Relaxed structures: Cs2Bi2O5

In Cs2Bi2O5, a fraction x of the Cs atoms was replaced by Rb. Every composition used one cell of 9 atoms with 2 of these sites, and the atoms and the lattice relaxed.

Cs2Bi2O5 (P1), relaxed in AM05 (SIESTA) (doubtful: a reported test of magnetic order or of stability may not show what is said of it):
9
Lattice="5.9934 0.1305 0.0502 2.9863 6.0651 0.633 2.5979 2.1437 6.3189" pbc="T T T"
Cs 2.898 2.414 2.081
O 7.599 5.301 3.142
O 4.463 6.01 3.34
O 5.627 2.133 4.335
Bi 5.751 4.525 4.322
Bi 8.718 6.136 4.734
O 3.998 4.761 5.821
O 6.954 5.489 5.886
Cs 5.716 8.156 6.912

CsRbBi2O5 (P1), relaxed in AM05 (SIESTA):
9
Lattice="5.9706 0.1373 0.1316 2.9887 6.0798 0.7085 2.6749 2.1959 6.2416" pbc="T T T"
Rb 3.294 5.999 0.752
Cs 2.88 2.451 2.142
O 7.637 5.366 3.182
O 4.513 6.01 3.327
O 5.708 2.173 4.333
Bi 5.791 4.566 4.351
Bi 8.735 6.189 4.793
O 3.969 4.726 5.78
O 6.909 5.655 5.9

Rb2Bi2O5 (P1), relaxed in r2SCAN (VASP) (doubtful: a reported test of magnetic order or of stability may not show what is said of it):
9
Lattice="5.8975 0.0732 -0.0512 2.884 5.5541 0.0572 2.4454 1.4585 5.7549" pbc="T T T"
Rb 2.923 1.768 1.327
O 7.358 4.832 2.28
O 4.338 5.548 2.843
Bi 5.514 3.759 3.343
Bi 8.464 5.303 3.937
O 5.505 1.571 4.707
O 3.765 3.784 4.812
O 6.707 4.493 4.921
Rb 5.386 6.96 5.717

Rb2Bi2O5 (P1), relaxed in AM05 (SIESTA) (doubtful: a reported test of magnetic order or of stability may not show what is said of it):
9
Lattice="5.9808 0.0491 -0.0334 2.9026 5.589 0.1343 2.4917 1.531 5.8781" pbc="T T T"
Rb 2.981 1.726 1.341
O 7.433 4.896 2.411
O 4.366 5.631 2.938
Bi 5.582 3.834 3.498
Bi 8.575 5.365 4.092
O 5.628 1.64 4.799
O 3.811 3.846 4.984
O 6.794 4.587 5.12
Rb 5.447 7.017 5.892
